Relaxed structures: SrPdSi

In SrPdSi, one Pd atom in 16 was replaced by Ag or Pt. All runs used one cell of 48 atoms, in which the atoms and the lattice relaxed.

SrPdSi (P213), relaxed in r2SCAN:
{"group": "P2_13", "cell": {"a": 6.527}, "sites": [["Pd", "4a", 0.0904, 0.4096, 0.5904], ["Si", "4a", 0.1615, 0.6615, 0.8385], ["Sr", "4a", 0.1305, 0.8695, 0.3695]]}

SrPdSi (P213), relaxed in PBEsol:
{"group": "P2_13", "cell": {"a": 6.476}, "sites": [["Pd", "4a", 0.0893, 0.4107, 0.5893], ["Si", "4a", 0.1621, 0.6621, 0.8379], ["Sr", "4a", 0.13, 0.87, 0.37]]}

SrPdSi (P213), relaxed in HSE06:
{"group": "P2_13", "cell": {"a": 6.527}, "sites": [["Pd", "4a", 0.0909, 0.4091, 0.5909], ["Si", "4a", 0.1604, 0.6604, 0.8396], ["Sr", "4a", 0.1303, 0.8697, 0.3697]]}

SrPdSi (P213), relaxed in HSE12s:
{"group": "P2_13", "cell": {"a": 6.522}, "sites": [["Pd", "4a", 0.0913, 0.4087, 0.5913], ["Si", "4a", 0.1604, 0.6604, 0.8396], ["Sr", "4a", 0.1306, 0.8694, 0.3694]]}

Ag substituting for Pd in SrPdSi (P213), 1 in 16, relaxed in r2SCAN:
{"group": "R3", "cell": {"a": 18.48, "c": 11.335}, "sites": [["Ag", "3a", 0, 0, 0.8416], ["Pd", "9b", 0.0003, 0.5, 0.8401], ["Pd", "9b", 0.0226, 0.3864, 0.3857], ["Pd", "9b", 0.0231, 0.8868, 0.3872], ["Pd", "9b", 0.0305, 0.8097, 0.7176], ["Pd", "9b", 0.1898, 0.7199, 0.722], ["Si", "3a", 0, 0, 0.4158], ["Si", "9b", 0.0533, 0.3571, 0.1958], ["Si", "9b", 0.0542, 0.8583, 0.1973], ["Si", "9b", 0.142, 0.6963, 0.1949], ["Si", "9b", 0.1439, 0.117, 0.8627], ["Si", "9b", 0.1666, 0.3334, 0.7442], ["Sr", "3a", 0, 0, 0.1281], ["Sr", "9b", 0.0014, 0.5003, 0.1192], ["Sr", "9b", 0.0026, 0.1281, 0.6258], ["Sr", "9b", 0.0033, 0.6267, 0.6257], ["Sr", "9b", 0.0401, 0.2093, 0.9596], ["Sr", "9b", 0.1697, 0.4594, 0.9603]]}

Ag substituting for Pd in SrPdSi (P213), 1 in 16, relaxed in PBEsol:
{"group": "R3", "cell": {"a": 18.332, "c": 11.248}, "sites": [["Ag", "3a", 0, 0, 0.8411], ["Pd", "9b", 0.0003, 0.4999, 0.839], ["Pd", "9b", 0.0234, 0.3868, 0.386], ["Pd", "9b", 0.0238, 0.8872, 0.3877], ["Pd", "9b", 0.0302, 0.8091, 0.7178], ["Pd", "9b", 0.1907, 0.7202, 0.7223], ["Si", "3a", 0, 0, 0.4166], ["Si", "9b", 0.0534, 0.3575, 0.1956], ["Si", "9b", 0.0545, 0.8586, 0.1972], ["Si", "9b", 0.1416, 0.6963, 0.1946], ["Si", "9b", 0.1437, 0.1166, 0.8624], ["Si", "9b", 0.1667, 0.3335, 0.7447], ["Sr", "3a", 0, 0, 0.129], ["Sr", "9b", 0.0013, 0.5004, 0.1196], ["Sr", "9b", 0.0023, 0.1279, 0.6256], ["Sr", "9b", 0.0032, 0.6265, 0.6256], ["Sr", "9b", 0.0402, 0.2091, 0.9594], ["Sr", "9b", 0.1694, 0.4592, 0.9602]]}

Ag substituting for Pd in SrPdSi (P213), 1 in 16, relaxed in HSE06:
{"group": "R3", "cell": {"a": 18.481, "c": 11.338}, "sites": [["Ag", "3a", 0, 0, 0.8426], ["Pd", "9b", 0.0003, 0.5, 0.8406], ["Pd", "9b", 0.0222, 0.3862, 0.3855], ["Pd", "9b", 0.0227, 0.8867, 0.3872], ["Pd", "9b", 0.0307, 0.8099, 0.7172], ["Pd", "9b", 0.1893, 0.7197, 0.7221], ["Si", "3a", 0, 0, 0.4153], ["Si", "9b", 0.0529, 0.3563, 0.1962], ["Si", "9b", 0.0539, 0.8577, 0.1979], ["Si", "9b", 0.1426, 0.6968, 0.195], ["Si", "9b", 0.1444, 0.1179, 0.8631], ["Si", "9b", 0.1666, 0.3334, 0.7428], ["Sr", "3a", 0, 0, 0.129], ["Sr", "9b", 0.0015, 0.5004, 0.1193], ["Sr", "9b", 0.0023, 0.128, 0.6257], ["Sr", "9b", 0.0031, 0.6267, 0.6254], ["Sr", "9b", 0.0402, 0.209, 0.9595], ["Sr", "9b", 0.1695, 0.4592, 0.9603]]}

Pt substituting for Pd in SrPdSi (P213), 1 in 16, relaxed in r2SCAN:
{"group": "R3", "cell": {"a": 18.457, "c": 11.304}, "sites": [["Pd", "9b", 0.023, 0.8864, 0.3863], ["Pd", "9b", 0.0233, 0.3865, 0.3868], ["Pd", "9b", 0.0303, 0.8101, 0.7199], ["Pd", "9b", 0.1666, 0.3334, 0.1737], ["Pd", "9b", 0.1898, 0.7198, 0.7195], ["Pt", "3a", 0, 0, 0.84], ["Si", "3a", 0, 0, 0.4111], ["Si", "9b", 0.0538, 0.8575, 0.196], ["Si", "9b", 0.054, 0.3578, 0.1964], ["Si", "9b", 0.1362, 0.1126, 0.8626], ["Si", "9b", 0.1423, 0.6962, 0.1963], ["Si", "9b", 0.1665, 0.3334, 0.7449], ["Sr", "3a", 0, 0, 0.1197], ["Sr", "9b", 0.0037, 0.1262, 0.6269], ["Sr", "9b", 0.0037, 0.6266, 0.6269], ["Sr", "9b", 0.0396, 0.2101, 0.9603], ["Sr", "9b", 0.1666, 0.8332, 0.4529], ["Sr", "9b", 0.1703, 0.4602, 0.9602]]}

Pt substituting for Pd in SrPdSi (P213), 1 in 16, relaxed in PBEsol:
{"group": "R3", "cell": {"a": 18.316, "c": 11.216}, "sites": [["Pd", "9b", 0, 0.5, 0.8393], ["Pd", "9b", 0.0237, 0.8868, 0.3868], ["Pd", "9b", 0.024, 0.3868, 0.3872], ["Pd", "9b", 0.03, 0.8093, 0.7202], ["Pd", "9b", 0.1905, 0.7203, 0.7199], ["Pt", "3a", 0, 0, 0.839], ["Si", "3a", 0, 0, 0.4117], ["Si", "9b", 0.054, 0.858, 0.1958], ["Si", "9b", 0.0542, 0.3582, 0.1961], ["Si", "9b", 0.1368, 0.1128, 0.8624], ["Si", "9b", 0.1419, 0.696, 0.1961], ["Si", "9b", 0.1663, 0.3334, 0.7456], ["Sr", "3a", 0, 0, 0.1198], ["Sr", "9b", 0.0033, 0.126, 0.6269], ["Sr", "9b", 0.0034, 0.6264, 0.6266], ["Sr", "9b", 0.0398, 0.21, 0.9602], ["Sr", "9b", 0.1666, 0.8332, 0.4534], ["Sr", "9b", 0.17, 0.4601, 0.9601]]}

Pt substituting for Pd in SrPdSi (P213), 1 in 16, relaxed in HSE06:
{"group": "R3", "cell": {"a": 18.456, "c": 11.304}, "sites": [["Pd", "9b", 0.0227, 0.8862, 0.3862], ["Pd", "9b", 0.023, 0.3862, 0.3866], ["Pd", "9b", 0.0306, 0.8105, 0.7198], ["Pd", "9b", "1/6", 0.8333, 0.1743], ["Pd", "9b", 0.1894, 0.7197, 0.7193], ["Pt", "3a", 0, 0, 0.8406], ["Si", "3a", 0, 0, 0.41], ["Si", "9b", 0.0534, 0.8569, 0.1962], ["Si", "9b", 0.0537, 0.3571, 0.1967], ["Si", "9b", 0.1358, 0.113, 0.8629], ["Si", "9b", 0.143, 0.6965, 0.1967], ["Si", "9b", 0.1663, 0.3335, 0.744], ["Sr", "3a", 0, 0, 0.1198], ["Sr", "9b", 0.0035, 0.126, 0.6268], ["Sr", "9b", 0.0035, 0.6264, 0.6267], ["Sr", "9b", 0.0397, 0.21, 0.9603], ["Sr", "9b", 0.1667, 0.8332, 0.4531], ["Sr", "9b", 0.1702, 0.4602, 0.9602]]}

Pt substituting for Pd in SrPdSi (P213), 1 in 16, relaxed in HSE12s:
{"group": "R3", "cell": {"a": 18.442, "c": 11.296}, "sites": [["Pd", "9b", 0.0225, 0.8861, 0.3861], ["Pd", "9b", 0.0228, 0.3861, 0.3865], ["Pd", "9b", 0.0307, 0.8107, 0.7197], ["Pd", "9b", 0.1667, 0.8333, 0.1746], ["Pd", "9b", 0.1892, 0.7196, 0.7191], ["Pt", "3a", 0, 0, 0.8409], ["Si", "3a", 0, 0, 0.4099], ["Si", "9b", 0.0534, 0.8569, 0.1962], ["Si", "9b", 0.0537, 0.357, 0.1967], ["Si", "9b", 0.1357, 0.1129, 0.8629], ["Si", "9b", 0.143, 0.6965, 0.1968], ["Si", "9b", 0.1663, 0.3335, 0.744], ["Sr", "3a", 0, 0, 0.1196], ["Sr", "9b", 0.0038, 0.6265, 0.6268], ["Sr", "9b", 0.0038, 0.1261, 0.6269], ["Sr", "9b", 0.0395, 0.2101, 0.9604], ["Sr", "9b", 0.1666, 0.8331, 0.4528], ["Sr", "9b", 0.1704, 0.4603, 0.9603]]}
